Relaxed structures: Ti2AlN

In Ti2AlN, one Al atom in 8 was replaced by Si, Co or Ga. All runs used one cell of 32 atoms, in which the atoms and the lattice relaxed.

Si substituting for Al in Ti2AlN (P63/mmc), 1 in 8, relaxed in r2SCAN:
{"group": "P-6m2", "cell": {"a": 5.947, "c": 13.524}, "sites": [["Al", "1f", "2/3", "1/3", 0.5], ["Al", "3j", 0.5027, 0.0054, 0], ["Al", "3k", 0.167, 0.334, 0.5], ["N", "2h", "1/3", "2/3", 0.2477], ["N", "6n", 0.3324, 0.1662, 0.2485], ["Si", "1a", 0, 0, 0], ["Ti", "2g", 0, 0, 0.3345], ["Ti", "2i", "2/3", "1/3", 0.1637], ["Ti", "6n", 0.0009, 0.5004, 0.3342], ["Ti", "6n", 0.1657, 0.3315, 0.1606]]}

Si substituting for Al in Ti2AlN (P63/mmc), 1 in 8, relaxed in PBEsol:
{"group": "P-6m2", "cell": {"a": 5.918, "c": 13.451}, "sites": [["Al", "1f", "2/3", "1/3", 0.5], ["Al", "3j", 0.5025, 0.005, 0], ["Al", "3k", 0.167, 0.3339, 0.5], ["N", "2h", "1/3", "2/3", 0.2477], ["N", "6n", 0.3324, 0.1662, 0.2486], ["Si", "1a", 0, 0, 0], ["Ti", "2g", 0, 0, 0.334], ["Ti", "2i", "2/3", "1/3", 0.1642], ["Ti", "6n", 0.0008, 0.5004, 0.3337], ["Ti", "6n", 0.1657, 0.3313, 0.1613]]}

Co substituting for Al in Ti2AlN (P63/mmc), 1 in 8, relaxed in r2SCAN:
{"group": "P-6m2", "cell": {"a": 5.942, "c": 13.525}, "sites": [["Al", "1f", "2/3", "1/3", 0.5], ["Al", "3j", 0.503, 0.006, 0], ["Al", "3k", 0.167, 0.3341, 0.5], ["Co", "1a", 0, 0, 0], ["N", "2h", "1/3", "2/3", 0.2471], ["N", "6n", 0.334, 0.167, 0.2482], ["Ti", "2g", 0, 0, 0.3342], ["Ti", "2i", "2/3", "1/3", 0.1647], ["Ti", "6n", 0.0008, 0.5004, 0.3348], ["Ti", "6n", 0.1647, 0.3294, 0.1616]]}

Co substituting for Al in Ti2AlN (P63/mmc), 1 in 8, relaxed in PBEsol:
{"group": "P-6m2", "cell": {"a": 5.915, "c": 13.44}, "sites": [["Al", "1f", "2/3", "1/3", 0.5], ["Al", "3j", 0.5029, 0.0058, 0], ["Al", "3k", 0.1672, 0.3343, 0.5], ["Co", "1a", 0, 0, 0], ["N", "2h", "1/3", "2/3", 0.2471], ["N", "6n", 0.334, 0.167, 0.2483], ["Ti", "2g", 0, 0, 0.3338], ["Ti", "2i", "2/3", "1/3", 0.1651], ["Ti", "6n", 0.0008, 0.5004, 0.3341], ["Ti", "6n", 0.1645, 0.329, 0.1621]]}

Ga substituting for Al in Ti2AlN (P63/mmc), 1 in 8, relaxed in r2SCAN:
{"group": "P-6m2", "cell": {"a": 5.958, "c": 13.584}, "sites": [["Al", "1f", "2/3", "1/3", 0.5], ["Al", "3j", 0.5006, 0.0013, 0], ["Al", "3k", 0.1667, 0.3334, 0.5], ["Ga", "1a", 0, 0, 0], ["N", "2h", "1/3", "2/3", 0.2491], ["N", "6n", 0.3331, 0.1666, 0.2494], ["Ti", "2g", 0, 0, 0.3349], ["Ti", "2i", "2/3", "1/3", 0.1646], ["Ti", "6n", 0.0003, 0.5001, 0.3351], ["Ti", "6n", 0.1666, 0.3333, 0.1636]]}

Ga substituting for Al in Ti2AlN (P63/mmc), 1 in 8, relaxed in PBEsol:
{"group": "P-6m2", "cell": {"a": 5.93, "c": 13.5}, "sites": [["Al", "1f", "2/3", "1/3", 0.5], ["Al", "3j", 0.5007, 0.0014, 0], ["Al", "3k", 0.1667, 0.3334, 0.5], ["Ga", "1a", 0, 0, 0], ["N", "2h", "1/3", "2/3", 0.2491], ["N", "6n", 0.3331, 0.1666, 0.2494], ["Ti", "2g", 0, 0, 0.3344], ["Ti", "2i", "2/3", "1/3", 0.165], ["Ti", "6n", 0.0003, 0.5001, 0.3345], ["Ti", "6n", 0.1666, 0.3331, 0.1641]]}
